Relaxed structures: Sc2GaAlO6

In Sc2GaAlO6, every O atom was replaced by S or Se. Each began in the structure of Sc2GaAlO6, and the atoms and the lattice relaxed within its symmetry.

Sc2GaAlS6 (R3), relaxed in PBE (VASP):
{"group": "R3", "cell": {"a": 6.361, "c": 17.053}, "sites": [["Al", "3a", 0, 0, 0.6522], ["Ga", "3a", 0, 0, 0.1411], ["S", "9b", 0.0106, 0.643, 0.9182], ["S", "9b", 0.0118, 0.3066, 0.7507], ["Sc", "3a", 0, 0, 0.3458], ["Sc", "3a", 0, 0, 0.8542]]}
